Relaxed structures: GdSeO3Cl

Films of GdSeO3Cl with (010) faces were cut to different thicknesses. Each has the bulk's composition, and bare surfaces. The in-plane lattice was held at the bulk's, and all atoms relaxed.

GdSeO3Cl (Pnma), spin-polarized, relaxed in PBEsol:
{"group": "Pnma", "cell": {"a": 7.224, "b": 7.018, "c": 8.861}, "sites": [["Cl", "4c", 0.0538, 0.75, 0.3205], ["Gd", "4c", 0.1059, 0.25, 0.9599], ["O", "4c", 0.2491, 0.75, 0.6816], ["O", "8d", 0.1446, 0.5733, 0.9329], ["Se", "4c", 0.2069, 0.25, 0.3683]]}

GdSeO3Cl (Pnma), spin-polarized, relaxed in r2SCAN:
{"group": "Pnma", "cell": {"a": 7.344, "b": 7.043, "c": 8.901}, "sites": [["Cl", "4c", 0.0584, 0.75, 0.3171], ["Gd", "4c", 0.1074, 0.25, 0.9611], ["O", "4c", 0.2485, 0.75, 0.683], ["O", "8d", 0.1425, 0.5745, 0.9308], ["Se", "4c", 0.2121, 0.25, 0.3682]]}

The (010) surface of GdSeO3Cl (Pnma), 3.5 Å film, spin-polarized, relaxed in PBEsol:
12
Lattice="8.8611 0 0 0 7.2237 0 0 0 15.4796" pbc="T T F"
O 3.783 2.689 6.455
O 0.647 6.301 6.455
Gd 8.625 0.614 7.74
Se 3.257 1.646 7.74
O 1.559 1.873 7.74
Cl 7.113 2.919 7.74
Gd 4.666 4.226 7.74
Se 1.174 5.258 7.74
O 2.872 5.485 7.74
Cl 6.179 6.531 7.74
O 3.783 2.689 9.024
O 0.647 6.301 9.024

The (010) surface of GdSeO3Cl (Pnma), 3.5 Å film, spin-polarized, relaxed in r2SCAN:
12
Lattice="8.9005 0 0 0 7.3453 0 0 0 15.4796" pbc="T T F"
O 3.766 2.745 6.464
O 0.684 6.417 6.464
Gd 8.677 0.625 7.74
Se 3.261 1.699 7.74
O 1.571 1.899 7.74
Cl 7.118 2.927 7.74
Gd 4.673 4.298 7.74
Se 1.189 5.372 7.74
O 2.879 5.572 7.74
Cl 6.233 6.599 7.74
O 3.766 2.745 9.015
O 0.684 6.417 9.015

The (010) surface of GdSeO3Cl (Pnma), 7.0 Å film, spin-polarized, relaxed in PBEsol:
24
Lattice="8.8611 0 0 0 7.2237 0 0 0 18.9887" pbc="T T F"
O 3.594 3.212 6.479
O 0.836 6.824 6.479
Cl 7.111 3.206 7.337
Cl 6.181 6.818 7.337
Se 3.146 1.895 7.451
Se 1.284 5.507 7.451
O 1.508 2.18 7.797
O 2.923 5.792 7.797
Gd 8.523 0.95 7.874
Gd 4.769 4.561 7.874
O 3.889 2.576 8.904
O 0.541 6.188 8.904
O 8.32 1.036 10.085
O 4.972 4.647 10.085
Gd 4.092 2.662 11.115
Gd 0.338 6.274 11.115
O 5.938 1.432 11.192
O 7.354 5.044 11.192
Se 7.577 1.717 11.538
Se 5.715 5.329 11.538
Cl 2.68 0.406 11.652
Cl 1.75 4.017 11.652
O 8.025 0.4 12.509
O 5.267 4.012 12.509

The (010) surface of GdSeO3Cl (Pnma), 7.0 Å film, spin-polarized, relaxed in r2SCAN:
24
Lattice="8.9005 0 0 0 7.3453 0 0 0 18.9887" pbc="T T F"
O 3.593 3.259 6.487
O 0.858 6.932 6.487
Cl 7.131 3.242 7.364
Cl 6.219 6.915 7.364
Se 3.175 1.941 7.453
Se 1.275 5.614 7.453
O 1.542 2.192 7.801
O 2.909 5.864 7.801
Gd 8.578 0.971 7.869
Gd 4.773 4.643 7.869
O 3.902 2.628 8.897
O 0.548 6.3 8.897
O 8.353 1.045 10.092
O 4.998 4.718 10.092
Gd 4.128 2.702 11.12
Gd 0.323 6.375 11.12
O 5.992 1.481 11.188
O 7.359 5.154 11.188
Se 7.625 1.732 11.536
Se 5.726 5.404 11.536
Cl 2.681 0.43 11.625
Cl 1.769 4.103 11.625
O 8.043 0.413 12.502
O 5.308 4.086 12.502

The (010) surface of GdSeO3Cl (Pnma), 10.5 Å film, spin-polarized, relaxed in PBEsol:
36
Lattice="8.8611 0 0 0 7.2237 0 0 0 22.4979" pbc="T T F"
O 3.735 2.808 6.477
O 0.696 6.42 6.477
Cl 7.163 3.054 7.416
Cl 6.129 6.666 7.416
Se 3.23 1.628 7.592
Se 1.201 5.239 7.592
O 1.555 1.897 7.72
O 2.875 5.509 7.72
Gd 8.548 0.729 7.789
Gd 4.743 4.341 7.789
O 3.832 2.53 8.984
O 0.599 6.142 8.984
O 8.249 0.98 10.011
O 5.043 4.592 10.011
Cl 2.859 0.299 11.249
O 6.028 1.735 11.249
Se 7.677 2.055 11.249
Gd 4.041 2.763 11.249
Cl 1.572 3.911 11.249
O 7.264 5.347 11.249
Se 5.614 5.667 11.249
Gd 0.39 6.375 11.249
O 8.249 0.98 12.487
O 5.043 4.592 12.487
O 3.832 2.53 13.514
O 0.599 6.142 13.514
Gd 8.548 0.729 14.709
Gd 4.743 4.341 14.709
O 1.555 1.897 14.778
O 2.875 5.509 14.778
Se 3.23 1.628 14.906
Se 1.201 5.239 14.906
Cl 7.163 3.054 15.082
Cl 6.129 6.666 15.082
O 3.735 2.808 16.021
O 0.696 6.42 16.021

The (010) surface of GdSeO3Cl (Pnma), 10.5 Å film, spin-polarized, relaxed in r2SCAN:
36
Lattice="8.9005 0 0 0 7.3453 0 0 0 22.4979" pbc="T T F"
O 3.695 2.888 6.481
O 0.755 6.56 6.481
Cl 7.166 3.069 7.404
Cl 6.185 6.742 7.404
Se 3.238 1.69 7.584
Se 1.212 5.363 7.584
Gd 8.599 0.748 7.78
O 1.573 1.929 7.754
Gd 4.752 4.421 7.78
O 2.877 5.601 7.754
O 3.854 2.571 8.968
O 0.597 6.243 8.968
O 8.265 0.976 10.015
O 5.086 4.649 10.015
Cl 2.833 0.337 11.249
O 6.069 1.757 11.249
Se 7.713 2.048 11.249
Gd 4.071 2.791 11.249
Cl 1.617 4.01 11.249
O 7.282 5.43 11.249
Se 5.638 5.72 11.249
Gd 0.379 6.464 11.249
O 8.265 0.976 12.483
O 5.086 4.649 12.483
O 3.854 2.571 13.53
O 0.597 6.243 13.53
Gd 8.599 0.748 14.718
O 1.573 1.929 14.743
Gd 4.752 4.421 14.718
O 2.877 5.601 14.743
Se 3.238 1.69 14.914
Se 1.212 5.363 14.914
Cl 7.166 3.069 15.094
Cl 6.185 6.742 15.094
O 3.695 2.888 16.017
O 0.755 6.56 16.017
